Relaxed structures: Ta3Co3Cu4

In Ta3Co3Cu4, every Co atom was replaced by Ru, Rh, Ir or Pt. Each began in the structure of Ta3Co3Cu4, and the atoms and the lattice relaxed within its symmetry.

Ta3Co3Cu4 (P3m1), spin-polarized, relaxed in r2SCAN (VASP):
{"group": "P3m1", "cell": {"a": 2.707, "c": 21.706}, "sites": [["Co", "1b", "1/3", "2/3", 0.2421], ["Co", "1b", "1/3", "2/3", 0.8549], ["Co", "1c", "2/3", "1/3", 0.1592], ["Cu", "1c", "2/3", "1/3", 0.3353], ["Cu", "1c", "2/3", "1/3", 0.5483], ["Cu", "1c", "2/3", "1/3", 0.7614], ["Cu", "1c", "2/3", "1/3", 0.9482], ["Ta", "1b", "1/3", "2/3", 0.054], ["Ta", "1b", "1/3", "2/3", 0.4411], ["Ta", "1b", "1/3", "2/3", 0.6555]]}

Ta3Ru3Cu4 (P3m1), relaxed in PBEsol (VASP):
{"group": "P3m1", "cell": {"a": 2.72, "c": 22.123}, "sites": [["Cu", "1c", "2/3", "1/3", 0.3444], ["Cu", "1c", "2/3", "1/3", 0.5501], ["Cu", "1c", "2/3", "1/3", 0.7557], ["Cu", "1c", "2/3", "1/3", 0.9465], ["Ru", "1b", "1/3", "2/3", 0.2478], ["Ru", "1b", "1/3", "2/3", 0.8511], ["Ru", "1c", "2/3", "1/3", 0.1553], ["Ta", "1b", "1/3", "2/3", 0.0487], ["Ta", "1b", "1/3", "2/3", 0.4467], ["Ta", "1b", "1/3", "2/3", 0.6536]]}

Ta3Rh3Cu4 (P3m1), relaxed in PBEsol (VASP):
{"group": "P3m1", "cell": {"a": 2.737, "c": 21.899}, "sites": [["Cu", "1c", "2/3", "1/3", 0.3451], ["Cu", "1c", "2/3", "1/3", 0.5508], ["Cu", "1c", "2/3", "1/3", 0.7564], ["Cu", "1c", "2/3", "1/3", 0.9467], ["Rh", "1b", "1/3", "2/3", 0.2495], ["Rh", "1b", "1/3", "2/3", 0.8515], ["Rh", "1c", "2/3", "1/3", 0.1498], ["Ta", "1b", "1/3", "2/3", 0.0487], ["Ta", "1b", "1/3", "2/3", 0.4467], ["Ta", "1b", "1/3", "2/3", 0.6548]]}

Ta3Ir3Cu4 (P3m1), relaxed in PBEsol (VASP):
{"group": "P3m1", "cell": {"a": 2.738, "c": 22.095}, "sites": [["Cu", "1c", "2/3", "1/3", 0.3468], ["Cu", "1c", "2/3", "1/3", 0.5509], ["Cu", "1c", "2/3", "1/3", 0.7551], ["Cu", "1c", "2/3", "1/3", 0.9464], ["Ir", "1b", "1/3", "2/3", 0.2505], ["Ir", "1b", "1/3", "2/3", 0.8507], ["Ir", "1c", "2/3", "1/3", 0.1498], ["Ta", "1b", "1/3", "2/3", 0.0479], ["Ta", "1b", "1/3", "2/3", 0.4477], ["Ta", "1b", "1/3", "2/3", 0.6541]]}

Ta3Pt3Cu4 (P3m1), relaxed in PBEsol (VASP):
{"group": "P3m1", "cell": {"a": 2.773, "c": 22.052}, "sites": [["Cu", "1c", "2/3", "1/3", 0.3495], ["Cu", "1c", "2/3", "1/3", 0.5518], ["Cu", "1c", "2/3", "1/3", 0.7542], ["Cu", "1c", "2/3", "1/3", 0.9459], ["Pt", "1b", "1/3", "2/3", 0.2543], ["Pt", "1b", "1/3", "2/3", 0.8499], ["Pt", "1c", "2/3", "1/3", 0.1455], ["Ta", "1b", "1/3", "2/3", 0.0454], ["Ta", "1b", "1/3", "2/3", 0.4491], ["Ta", "1b", "1/3", "2/3", 0.6545]]}

Ta3Pt3Cu4 (P3m1), held on the lattice of Ta3Co3Cu4, relaxed in r2SCAN (VASP):
{"group": "P3m1", "cell": {"a": 2.707, "c": 21.704}, "sites": [["Cu", "1c", "2/3", "1/3", 0.3508], ["Cu", "1c", "2/3", "1/3", 0.5521], ["Cu", "1c", "2/3", "1/3", 0.7534], ["Cu", "1c", "2/3", "1/3", 0.9447], ["Pt", "1b", "1/3", "2/3", 0.2557], ["Pt", "1b", "1/3", "2/3", 0.8489], ["Pt", "1c", "2/3", "1/3", 0.1461], ["Ta", "1b", "1/3", "2/3", 0.0441], ["Ta", "1b", "1/3", "2/3", 0.4502], ["Ta", "1b", "1/3", "2/3", 0.6539]]}

Ta3Pt3Cu4 (P3m1), held on the lattice of Ta3Co3Cu4, relaxed in PBEsol (VASP):
{"group": "P3m1", "cell": {"a": 2.686, "c": 21.43}, "sites": [["Cu", "1c", "2/3", "1/3", 0.3509], ["Cu", "1c", "2/3", "1/3", 0.552], ["Cu", "1c", "2/3", "1/3", 0.7532], ["Cu", "1c", "2/3", "1/3", 0.9447], ["Pt", "1b", "1/3", "2/3", 0.2556], ["Pt", "1b", "1/3", "2/3", 0.8488], ["Pt", "1c", "2/3", "1/3", 0.1467], ["Ta", "1b", "1/3", "2/3", 0.044], ["Ta", "1b", "1/3", "2/3", 0.4503], ["Ta", "1b", "1/3", "2/3", 0.6538]]}
